Relaxed structures: SbTaSe4

Biaxial strain was applied to SbTaSe4 in the (0001) plane. Positive strain is tensile. Indices refer to the conventional cell of the ordered crystal (P-6m2). The atoms and the rest of the lattice relaxed, so that the only stress is the imposed one.

SbTaSe4 (P-6m2), relaxed in PBE+D3(BJ) (VASP):
{"group": "P-6m2", "cell": {"a": 3.521, "c": 13.027}, "sites": [["Sb", "1b", 0, 0, 0.5], ["Se", "2g", 0, 0, 0.1268], ["Se", "2h", "1/3", "2/3", 0.3541], ["Ta", "1c", "1/3", "2/3", 0]]}

SbTaSe4 (P-6m2), -1% biaxial strain in the (0001) plane, relaxed in PBE+D3(BJ) (VASP):
{"group": "P-6m2", "cell": {"a": 3.486, "c": 13.082}, "sites": [["Sb", "1b", 0, 0, 0.5], ["Se", "2g", 0, 0, 0.1271], ["Se", "2h", "1/3", "2/3", 0.3539], ["Ta", "1c", "1/3", "2/3", 0]]}

SbTaSe4 (P-6m2), -2% biaxial strain in the (0001) plane, relaxed in PBE+D3(BJ) (VASP):
{"group": "P-6m2", "cell": {"a": 3.451, "c": 13.129}, "sites": [["Sb", "1b", 0, 0, 0.5], ["Se", "2g", 0, 0, 0.1275], ["Se", "2h", "1/3", "2/3", 0.3536], ["Ta", "1c", "1/3", "2/3", 0]]}

SbTaSe4 (P-6m2), -3% biaxial strain in the (0001) plane, relaxed in PBE+D3(BJ) (VASP):
{"group": "P-6m2", "cell": {"a": 3.415, "c": 13.182}, "sites": [["Sb", "1b", 0, 0, 0.5], ["Se", "2g", 0, 0, 0.1279], ["Se", "2h", "1/3", "2/3", 0.353], ["Ta", "1c", "1/3", "2/3", 0]]}

SbTaSe4 (P-6m2), -3% biaxial strain in the (0001) plane, other dimensions held, relaxed in PBE+D3(BJ) (VASP):
{"group": "P-6m2", "cell": {"a": 3.415, "c": 13.027}, "sites": [["Sb", "1b", 0, 0, 0.5], ["Se", "2g", 0, 0, 0.1292], ["Se", "2h", "1/3", "2/3", 0.3516], ["Ta", "1c", "1/3", "2/3", 0]]}
